Relaxed structures: SnGe2Se2Te

Films of SnGe2Se2Te with (11-20) faces were cut to different thicknesses. Each has the bulk's composition, and bare surfaces. Indices refer to the conventional cell of the ordered crystal (P3m1). The in-plane lattice was held at the bulk's, and all atoms relaxed.

The (11-20) surface of SnGe2Se2Te (P3m1), 4.2 Å film, relaxed in PBE (GPAW):
12
Lattice="10.7086 0 0 0 7.1824 0 0 0 15.0777" pbc="T T F"
Te 5.56 3.499 6.521
Sn 3.4 6.111 6.61
Ge 7.223 1.239 6.744
Ge 10.556 3.723 6.683
Se 1.686 1.111 6.8
Se 9.056 5.864 6.782
Se 9.056 2.273 8.296
Se 1.686 4.702 8.278
Ge 7.223 4.831 8.333
Ge 10.556 0.132 8.394
Sn 3.4 2.52 8.468
Te 5.56 7.09 8.557
